Relaxed structures: Ti3VO8

Biaxial strain was applied to Ti3VO8 in the (100) plane. Positive strain is tensile. Indices refer to the conventional cell of the ordered crystal (C2/m). On the tetragonal axes of the simpler crystal in which Ti and V aren't told apart, (100) is of the type {100}. The atoms and the rest of the lattice relaxed, so that the only stress is the imposed one.

Ti3VO8 (C2/m), -1.5% biaxial strain in the (100) plane, spin-polarized, relaxed in PBEsol (Quantum ESPRESSO):
{"group": "C2/m", "cell": {"a": 9.331, "b": 5.739, "c": 4.509, "beta": 90.28}, "sites": [["O", "4i", 0.1547, 0.5, 0.2886], ["O", "4i", 0.155, 0, 0.2966], ["O", "8j", 0.0932, 0.2557, 0.7956], ["Ti", "2a", 0, 0, 0], ["Ti", "4f", 0.25, 0.25, 0.5], ["V", "2b", 0, 0.5, 0]]}

Ti3VO8 (C2/m), -0.75% biaxial strain in the (100) plane, spin-polarized, relaxed in PBEsol (Quantum ESPRESSO):
{"group": "C2/m", "cell": {"a": 9.247, "b": 5.783, "c": 4.543, "beta": 90.27}, "sites": [["O", "4i", 0.1529, 0, 0.3016], ["O", "4i", 0.1531, 0.5, 0.2933], ["O", "8j", 0.0951, 0.2558, 0.8005], ["Ti", "2a", 0, 0, 0], ["Ti", "4f", 0.25, 0.25, 0.5], ["V", "2b", 0, 0.5, 0]]}

Ti3VO8 (C2/m), +0.75% biaxial strain in the (100) plane, spin-polarized, relaxed in PBEsol (Quantum ESPRESSO):
{"group": "C2/m", "cell": {"a": 9.07, "b": 5.87, "c": 4.612, "beta": 90.28}, "sites": [["O", "4i", 0.1493, 0, 0.31], ["O", "4i", 0.1496, 0.5, 0.3011], ["O", "8j", 0.0988, 0.2556, 0.8089], ["Ti", "2a", 0, 0, 0], ["Ti", "4f", 0.25, 0.25, 0.5], ["V", "2b", 0, 0.5, 0]]}

Ti3VO8 (C2/m), +1.5% biaxial strain in the (100) plane, spin-polarized, relaxed in PBEsol (Quantum ESPRESSO):
{"group": "C2/m", "cell": {"a": 8.985, "b": 5.914, "c": 4.646, "beta": 90.27}, "sites": [["O", "4i", 0.1479, 0, 0.3132], ["O", "4i", 0.1485, 0.5, 0.3043], ["O", "8j", 0.1001, 0.2556, 0.8123], ["Ti", "2a", 0, 0, 0], ["Ti", "4f", 0.25, 0.25, 0.5], ["V", "2b", 0, 0.5, 0]]}

Ti3VO8 (C2/m), +1.5% biaxial strain in the (100) plane, other dimensions held, spin-polarized, relaxed in PBEsol (Quantum ESPRESSO):
{"group": "C2/m", "cell": {"a": 9.158, "b": 5.914, "c": 4.646, "beta": 90.28}, "sites": [["O", "4i", 0.1504, 0, 0.3098], ["O", "4i", 0.1507, 0.5, 0.3012], ["O", "8j", 0.0977, 0.2556, 0.8089], ["Ti", "2a", 0, 0, 0], ["Ti", "4f", 0.25, 0.25, 0.5], ["V", "2b", 0, 0.5, 0]]}
